Relaxed structures: La3NbO7

In La3NbO7, every La atom was replaced by Al, Y or Lu. Each began in the structure of La3NbO7, and the atoms and the lattice relaxed within its symmetry.

La3NbO7 (Pnma), relaxed in HSE06 (our DFT code):
{"group": "Pnma", "cell": {"a": 7.741, "b": 11.103, "c": 7.737}, "sites": [["La", "4c", 0.0091, 0.25, 0.7131], ["La", "8d", 0.2496, 0.5234, 0.5449], ["Nb", "4c", 0.0064, 0.25, 0.2481], ["O", "4c", 0.2456, 0.25, 0.1829], ["O", "8d", 0.0311, 0.1295, 0.4477], ["O", "8d", 0.0382, 0.6183, 0.9065], ["O", "8d", 0.2459, 0.6179, 0.272]]}

La3NbO7 (Pnma), relaxed in r2SCAN+D3(BJ)-ATM (our DFT code):
{"group": "Pnma", "cell": {"a": 7.745, "b": 11.164, "c": 7.638}, "sites": [["La", "4c", 0.0071, 0.25, 0.7216], ["La", "8d", 0.2489, 0.5242, 0.5503], ["Nb", "4c", 0.0056, 0.25, 0.2479], ["O", "4c", 0.2463, 0.25, 0.1792], ["O", "8d", 0.034, 0.1288, 0.4468], ["O", "8d", 0.0405, 0.6192, 0.9126], ["O", "8d", 0.2468, 0.619, 0.2753]]}

La3NbO7 (Pnma), relaxed in HSEsol (our DFT code):
{"group": "Pnma", "cell": {"a": 7.681, "b": 11.042, "c": 7.625}, "sites": [["La", "4c", 0.0082, 0.25, 0.7177], ["La", "8d", 0.2495, 0.5242, 0.5482], ["Nb", "4c", 0.0051, 0.25, 0.2488], ["O", "4c", 0.246, 0.25, 0.1805], ["O", "8d", 0.0326, 0.1292, 0.4477], ["O", "8d", 0.0396, 0.6183, 0.909], ["O", "8d", 0.2461, 0.6187, 0.2737]]}

Al3NbO7 (Pnma), relaxed in HSE06 (our DFT code):
{"group": "Pnma", "cell": {"a": 7.448, "b": 9.684, "c": 7.823}, "sites": [["Al", "4c", 0.1909, 0.75, 0.1338], ["Al", "8d", 0.1651, 0.5069, 0.4278], ["Nb", "4c", 0.0786, 0.75, 0.7618], ["O", "4c", 0.1519, 0.25, 0.1708], ["O", "8d", 0.0451, 0.5941, 0.5994], ["O", "8d", 0.1743, 0.6265, 0.9486], ["O", "8d", 0.2222, 0.6131, 0.2685]]}

Al3NbO7 (Pnma), relaxed in PBEsol (our DFT code):
{"group": "Pnma", "cell": {"a": 7.378, "b": 9.768, "c": 7.667}, "sites": [["Al", "4c", 0.1926, 0.75, 0.1438], ["Al", "8d", 0.1742, 0.507, 0.4386], ["Nb", "4c", 0.0682, 0.75, 0.7669], ["O", "4c", 0.169, 0.25, 0.1674], ["O", "8d", 0.0355, 0.5946, 0.6019], ["O", "8d", 0.1631, 0.6266, 0.9575], ["O", "8d", 0.2431, 0.6127, 0.2769]]}

Al3NbO7 (Pnma), relaxed in r2SCAN (our DFT code):
{"group": "Pnma", "cell": {"a": 7.41, "b": 9.719, "c": 7.763}, "sites": [["Al", "4c", 0.192, 0.75, 0.1396], ["Al", "8d", 0.1696, 0.5073, 0.4336], ["Nb", "4c", 0.0737, 0.75, 0.7651], ["O", "4c", 0.161, 0.25, 0.1679], ["O", "8d", 0.0401, 0.5937, 0.6013], ["O", "8d", 0.1695, 0.6263, 0.9544], ["O", "8d", 0.2327, 0.6134, 0.2741]]}

Al3NbO7 (Pnma), relaxed in r2SCAN+D3(BJ)-ATM (our DFT code):
{"group": "Pnma", "cell": {"a": 7.363, "b": 9.718, "c": 7.692}, "sites": [["Al", "4c", 0.1922, 0.75, 0.1434], ["Al", "8d", 0.1727, 0.5075, 0.4375], ["Nb", "4c", 0.0698, 0.75, 0.7673], ["O", "4c", 0.1668, 0.25, 0.1659], ["O", "8d", 0.0366, 0.5938, 0.6022], ["O", "8d", 0.1654, 0.6262, 0.958], ["O", "8d", 0.24, 0.6135, 0.2774]]}

Y3NbO7 (Pnma), relaxed in HSE06 (our DFT code):
{"group": "Pnma", "cell": {"a": 7.376, "b": 10.496, "c": 7.491}, "sites": [["Nb", "4c", 0.0034, 0.25, 0.2472], ["O", "4c", 0.2486, 0.25, 0.164], ["O", "8d", 0.0365, 0.1252, 0.4535], ["O", "8d", 0.0409, 0.6109, 0.9092], ["O", "8d", 0.2426, 0.6161, 0.2685], ["Y", "4c", 0.0147, 0.25, 0.7033], ["Y", "8d", 0.2496, 0.5211, 0.5344]]}

Y3NbO7 (Pnma), relaxed in PBEsol (our DFT code):
{"group": "Pnma", "cell": {"a": 7.346, "b": 10.47, "c": 7.435}, "sites": [["Nb", "4c", 0.0047, 0.25, 0.2481], ["O", "4c", 0.2488, 0.25, 0.1573], ["O", "8d", 0.0392, 0.1247, 0.455], ["O", "8d", 0.0444, 0.6092, 0.9079], ["O", "8d", 0.2413, 0.6166, 0.2698], ["Y", "4c", 0.0156, 0.25, 0.7046], ["Y", "8d", 0.2495, 0.5229, 0.5381]]}

Y3NbO7 (Pnma), relaxed in r2SCAN (our DFT code):
{"group": "Pnma", "cell": {"a": 7.391, "b": 10.531, "c": 7.481}, "sites": [["Nb", "4c", 0.0038, 0.25, 0.2472], ["O", "4c", 0.2487, 0.25, 0.1606], ["O", "8d", 0.038, 0.1249, 0.4537], ["O", "8d", 0.0427, 0.6105, 0.9099], ["O", "8d", 0.2422, 0.6163, 0.2695], ["Y", "4c", 0.0147, 0.25, 0.705], ["Y", "8d", 0.2494, 0.5219, 0.5367]]}

Y3NbO7 (Pnma), relaxed in r2SCAN+D3(BJ)-ATM (our DFT code):
{"group": "Pnma", "cell": {"a": 7.376, "b": 10.516, "c": 7.451}, "sites": [["Nb", "4c", 0.0038, 0.25, 0.2473], ["O", "4c", 0.2487, 0.25, 0.1594], ["O", "8d", 0.0386, 0.1248, 0.4537], ["O", "8d", 0.0433, 0.6106, 0.9106], ["O", "8d", 0.2422, 0.6165, 0.27], ["Y", "4c", 0.0145, 0.25, 0.7061], ["Y", "8d", 0.2493, 0.5222, 0.5377]]}

Lu3NbO7 (Pnma), relaxed in HSE06 (our DFT code):
{"group": "Pnma", "cell": {"a": 7.279, "b": 10.354, "c": 7.445}, "sites": [["Lu", "4c", 0.0171, 0.25, 0.6994], ["Lu", "8d", 0.25, 0.5209, 0.5317], ["Nb", "4c", 0.0033, 0.25, 0.2468], ["O", "4c", 0.2491, 0.25, 0.1576], ["O", "8d", 0.0386, 0.1243, 0.4549], ["O", "8d", 0.0425, 0.6088, 0.9082], ["O", "8d", 0.2412, 0.6157, 0.2676]]}

Lu3NbO7 (Pnma), relaxed in PBEsol (our DFT code):
{"group": "Pnma", "cell": {"a": 7.235, "b": 10.296, "c": 7.386}, "sites": [["Lu", "4c", 0.0188, 0.25, 0.6999], ["Lu", "8d", 0.25, 0.5229, 0.5346], ["Nb", "4c", 0.0051, 0.25, 0.2478], ["O", "4c", 0.2495, 0.25, 0.1497], ["O", "8d", 0.0415, 0.1236, 0.4568], ["O", "8d", 0.0462, 0.6066, 0.9065], ["O", "8d", 0.2395, 0.616, 0.2684]]}

Lu3NbO7 (Pnma), relaxed in r2SCAN (our DFT code):
{"group": "Pnma", "cell": {"a": 7.266, "b": 10.34, "c": 7.422}, "sites": [["Lu", "4c", 0.0181, 0.25, 0.7], ["Lu", "8d", 0.2499, 0.5219, 0.5332], ["Nb", "4c", 0.004, 0.25, 0.2471], ["O", "4c", 0.2493, 0.25, 0.1524], ["O", "8d", 0.0405, 0.1238, 0.456], ["O", "8d", 0.0446, 0.6076, 0.9082], ["O", "8d", 0.2402, 0.6157, 0.2682]]}

Lu3NbO7 (Pnma), relaxed in SOGGA11 (VASP):
{"group": "Pnma", "cell": {"a": 7.332, "b": 10.469, "c": 7.52}, "sites": [["Lu", "4c", 0.018, 0.25, 0.6947], ["Lu", "8d", 0.2493, 0.524, 0.5357], ["Nb", "4c", 0.0033, 0.25, 0.2464], ["O", "4c", 0.2491, 0.25, 0.1576], ["O", "8d", 0.0404, 0.1242, 0.4526], ["O", "8d", 0.0449, 0.6096, 0.9061], ["O", "8d", 0.2407, 0.6159, 0.2688]]}

Lu3NbO7 (Pnma), relaxed in r2SCAN+D3(BJ)-ATM (our DFT code):
{"group": "Pnma", "cell": {"a": 7.252, "b": 10.323, "c": 7.396}, "sites": [["Lu", "4c", 0.0179, 0.25, 0.7009], ["Lu", "8d", 0.2498, 0.5223, 0.5341], ["Nb", "4c", 0.0042, 0.25, 0.2472], ["O", "4c", 0.2493, 0.25, 0.1511], ["O", "8d", 0.0409, 0.1237, 0.456], ["O", "8d", 0.0451, 0.6075, 0.9085], ["O", "8d", 0.2401, 0.6158, 0.2684]]}

Lu3NbO7 (Pnma), relaxed in HSEsol (our DFT code):
{"group": "Pnma", "cell": {"a": 7.217, "b": 10.271, "c": 7.366}, "sites": [["Lu", "4c", 0.0175, 0.25, 0.7009], ["Lu", "8d", 0.25, 0.522, 0.5339], ["Nb", "4c", 0.0036, 0.25, 0.2477], ["O", "4c", 0.249, 0.25, 0.1536], ["O", "8d", 0.04, 0.1241, 0.4556], ["O", "8d", 0.0442, 0.6079, 0.9076], ["O", "8d", 0.2405, 0.616, 0.2682]]}

Y3NbO7 (Pnma), held on the lattice of La3NbO7, relaxed in HSE06 (our DFT code):
{"group": "Pnma", "cell": {"a": 7.742, "b": 11.101, "c": 7.737}, "sites": [["Nb", "4c", 0.0077, 0.25, 0.2395], ["O", "4c", 0.2493, 0.25, 0.2043], ["O", "8d", 0.0223, 0.1277, 0.4555], ["O", "8d", 0.0236, 0.6153, 0.9121], ["O", "8d", 0.2491, 0.613, 0.2607], ["Y", "4c", 0.0166, 0.25, 0.6909], ["Y", "8d", 0.2484, 0.5084, 0.5138]]}

Y3NbO7 (Pnma), held on the lattice of La3NbO7, relaxed in PBEsol (our DFT code):
{"group": "Pnma", "cell": {"a": 7.709, "b": 11.078, "c": 7.622}, "sites": [["Nb", "4c", 0.0071, 0.25, 0.2403], ["O", "4c", 0.2497, 0.25, 0.1918], ["O", "8d", 0.0271, 0.1271, 0.456], ["O", "8d", 0.0299, 0.6137, 0.9124], ["O", "8d", 0.2478, 0.6144, 0.2643], ["Y", "4c", 0.0174, 0.25, 0.6938], ["Y", "8d", 0.2483, 0.5126, 0.5209]]}

Y3NbO7 (Pnma), held on the lattice of La3NbO7, relaxed in r2SCAN (our DFT code):
{"group": "Pnma", "cell": {"a": 7.763, "b": 11.171, "c": 7.685}, "sites": [["Nb", "4c", 0.0074, 0.25, 0.2392], ["O", "4c", 0.2491, 0.25, 0.1963], ["O", "8d", 0.0251, 0.1274, 0.4554], ["O", "8d", 0.0277, 0.6149, 0.9131], ["O", "8d", 0.2483, 0.6138, 0.2633], ["Y", "4c", 0.0162, 0.25, 0.6933], ["Y", "8d", 0.2479, 0.5109, 0.5185]]}

Y3NbO7 (Pnma), held on the lattice of La3NbO7, relaxed in r2SCAN+D3(BJ)-ATM (our DFT code):
{"group": "Pnma", "cell": {"a": 7.746, "b": 11.164, "c": 7.634}, "sites": [["Nb", "4c", 0.0069, 0.25, 0.2393], ["O", "4c", 0.249, 0.25, 0.194], ["O", "8d", 0.0256, 0.1273, 0.4553], ["O", "8d", 0.0288, 0.6149, 0.9141], ["O", "8d", 0.248, 0.6142, 0.2641], ["Y", "4c", 0.0152, 0.25, 0.695], ["Y", "8d", 0.2477, 0.5116, 0.5204]]}
